Relaxed structures: AgCu2Al4

In AgCu2Al4, one Cu atom in 10 (next to 8 Al and 4 Cu) was replaced by Mn or Zn. All runs used one cell of 35 atoms, in which the atoms and the lattice relaxed.

AgCu2Al4 (I4mm), relaxed in r2SCAN:
{"group": "I4mm", "cell": {"a": 2.78, "c": 26.564}, "sites": [["Ag", "2a", 0, 0, 0.8536], ["Al", "2a", 0, 0, 0.0088], ["Al", "2a", 0, 0, 0.1373], ["Al", "2a", 0, 0, 0.4306], ["Al", "2a", 0, 0, 0.7176], ["Cu", "2a", 0, 0, 0.2792], ["Cu", "2a", 0, 0, 0.5728]]}

AgCu2Al4 (I4mm), relaxed in r2SCAN+rVV10:
{"group": "I4mm", "cell": {"a": 2.774, "c": 26.464}, "sites": [["Ag", "2a", 0, 0, 0.8534], ["Al", "2a", 0, 0, 0.0087], ["Al", "2a", 0, 0, 0.1374], ["Al", "2a", 0, 0, 0.4303], ["Al", "2a", 0, 0, 0.7178], ["Cu", "2a", 0, 0, 0.2795], ["Cu", "2a", 0, 0, 0.5728]]}

AgCu2Al4 (I4mm), relaxed in HSE06:
{"group": "I4mm", "cell": {"a": 2.798, "c": 26.927}, "sites": [["Ag", "2a", 0, 0, 0.854], ["Al", "2a", 0, 0, 0.0084], ["Al", "2a", 0, 0, 0.1376], ["Al", "2a", 0, 0, 0.4306], ["Al", "2a", 0, 0, 0.7174], ["Cu", "2a", 0, 0, 0.2794], ["Cu", "2a", 0, 0, 0.5727]]}

Mn substituting for Cu (next to 8 Al and 4 Cu) in AgCu2Al4 (I4mm), 1 in 10, spin-polarized, relaxed in r2SCAN:
{"group": "I4", "cell": {"a": 6.221, "c": 26.597}, "sites": [["Ag", "2a", 0, 0, 0.9458], ["Ag", "8c", 0.1004, 0.2999, 0.4467], ["Al", "2a", 0, 0, 0.082], ["Al", "2a", 0, 0, 0.3697], ["Al", "2a", 0, 0, 0.6628], ["Al", "2a", 0, 0, 0.7912], ["Al", "8c", 0.0993, 0.2998, 0.8699], ["Al", "8c", 0.0995, 0.2999, 0.5819], ["Al", "8c", 0.1009, 0.3008, 0.2926], ["Al", "8c", 0.1015, 0.3016, 0.1612], ["Cu", "2a", 0, 0, 0.521], ["Cu", "8c", 0.1002, 0.2991, 0.0206], ["Cu", "8c", 0.1022, 0.3004, 0.7272], ["Mn", "2a", 0, 0, 0.2267]]}

Mn substituting for Cu (next to 8 Al and 4 Cu) in AgCu2Al4 (I4mm), 1 in 10, spin-polarized, relaxed in PBEsol:
{"group": "I4", "cell": {"a": 6.276, "c": 25.833}, "sites": [["Ag", "2a", 0, 0, 0.9471], ["Ag", "8c", 0.1014, 0.3003, 0.4467], ["Al", "2a", 0, 0, 0.081], ["Al", "2a", 0, 0, 0.3702], ["Al", "2a", 0, 0, 0.6617], ["Al", "2a", 0, 0, 0.7926], ["Al", "8c", 0.0939, 0.2988, 0.2892], ["Al", "8c", 0.0952, 0.3006, 0.1646], ["Al", "8c", 0.1009, 0.3008, 0.582], ["Al", "8c", 0.1011, 0.3009, 0.8702], ["Cu", "2a", 0, 0, 0.5204], ["Cu", "8c", 0.1011, 0.3017, 0.0202], ["Cu", "8c", 0.1068, 0.2876, 0.7272], ["Mn", "2a", 0, 0, 0.2261]]}

Mn substituting for Cu (next to 8 Al and 4 Cu) in AgCu2Al4 (I4mm), 1 in 10, spin-polarized, relaxed in r2SCAN+rVV10:
{"group": "I4", "cell": {"a": 6.205, "c": 26.51}, "sites": [["Ag", "2a", 0, 0, 0.946], ["Ag", "8c", 0.1004, 0.2999, 0.4469], ["Al", "2a", 0, 0, 0.0818], ["Al", "2a", 0, 0, 0.37], ["Al", "2a", 0, 0, 0.6626], ["Al", "2a", 0, 0, 0.7914], ["Al", "8c", 0.0994, 0.2998, 0.8702], ["Al", "8c", 0.0995, 0.2999, 0.5817], ["Al", "8c", 0.1008, 0.3007, 0.2927], ["Al", "8c", 0.1014, 0.3016, 0.1612], ["Cu", "2a", 0, 0, 0.5207], ["Cu", "8c", 0.1002, 0.2991, 0.0203], ["Cu", "8c", 0.102, 0.3001, 0.7273], ["Mn", "2a", 0, 0, 0.2267]]}

Zn substituting for Cu (next to 8 Al and 4 Cu) in AgCu2Al4 (I4mm), 1 in 10, relaxed in r2SCAN:
{"group": "I4", "cell": {"a": 6.225, "c": 26.685}, "sites": [["Ag", "2a", 0, 0, 0.9462], ["Ag", "8c", 0.0995, 0.2998, 0.4467], ["Al", "2a", 0, 0, 0.0824], ["Al", "2a", 0, 0, 0.3698], ["Al", "2a", 0, 0, 0.6629], ["Al", "2a", 0, 0, 0.7911], ["Al", "8c", 0.0988, 0.2997, 0.5813], ["Al", "8c", 0.0991, 0.2996, 0.8705], ["Al", "8c", 0.1026, 0.3031, 0.2931], ["Al", "8c", 0.1026, 0.3032, 0.1609], ["Cu", "2a", 0, 0, 0.5203], ["Cu", "8c", 0.098, 0.3024, 0.7272], ["Cu", "8c", 0.0996, 0.298, 0.0204], ["Zn", "2a", 0, 0, 0.2271]]}

Zn substituting for Cu (next to 8 Al and 4 Cu) in AgCu2Al4 (I4mm), 1 in 10, relaxed in PBEsol:
{"group": "I4", "cell": {"a": 6.222, "c": 26.619}, "sites": [["Ag", "2a", 0, 0, 0.9464], ["Ag", "8c", 0.0994, 0.2998, 0.447], ["Al", "2a", 0, 0, 0.0813], ["Al", "2a", 0, 0, 0.3714], ["Al", "2a", 0, 0, 0.6631], ["Al", "2a", 0, 0, 0.791], ["Al", "8c", 0.0986, 0.2997, 0.5801], ["Al", "8c", 0.0991, 0.2997, 0.872], ["Al", "8c", 0.1028, 0.3032, 0.1608], ["Al", "8c", 0.103, 0.3031, 0.2934], ["Cu", "2a", 0, 0, 0.5193], ["Cu", "8c", 0.0978, 0.303, 0.7273], ["Cu", "8c", 0.0996, 0.2977, 0.0194], ["Zn", "2a", 0, 0, 0.2272]]}

Zn substituting for Cu (next to 8 Al and 4 Cu) in AgCu2Al4 (I4mm), 1 in 10, relaxed in r2SCAN+rVV10:
{"group": "I4", "cell": {"a": 6.209, "c": 26.598}, "sites": [["Ag", "2a", 0, 0, 0.9464], ["Ag", "8c", 0.0995, 0.2998, 0.4469], ["Al", "2a", 0, 0, 0.0821], ["Al", "2a", 0, 0, 0.3701], ["Al", "2a", 0, 0, 0.6628], ["Al", "2a", 0, 0, 0.7913], ["Al", "8c", 0.0988, 0.2997, 0.5811], ["Al", "8c", 0.0992, 0.2996, 0.8708], ["Al", "8c", 0.1025, 0.3031, 0.1608], ["Al", "8c", 0.1026, 0.3031, 0.2933], ["Cu", "2a", 0, 0, 0.52], ["Cu", "8c", 0.098, 0.3023, 0.7273], ["Cu", "8c", 0.0997, 0.2981, 0.0201], ["Zn", "2a", 0, 0, 0.2271]]}

Zn substituting for Cu (next to 8 Al and 4 Cu) in AgCu2Al4 (I4mm), 1 in 10, relaxed in HSE06:
{"group": "I4", "cell": {"a": 6.268, "c": 27.055}, "sites": [["Ag", "2a", 0, 0, 0.9457], ["Ag", "8c", 0.0994, 0.2998, 0.4464], ["Al", "2a", 0, 0, 0.0826], ["Al", "2a", 0, 0, 0.3698], ["Al", "2a", 0, 0, 0.6628], ["Al", "2a", 0, 0, 0.7913], ["Al", "8c", 0.0986, 0.2997, 0.5814], ["Al", "8c", 0.099, 0.2995, 0.8706], ["Al", "8c", 0.1027, 0.3033, 0.1605], ["Al", "8c", 0.1028, 0.3032, 0.2937], ["Cu", "2a", 0, 0, 0.5201], ["Cu", "8c", 0.0976, 0.3028, 0.7274], ["Cu", "8c", 0.0996, 0.2978, 0.0201], ["Zn", "2a", 0, 0, 0.2271]]}
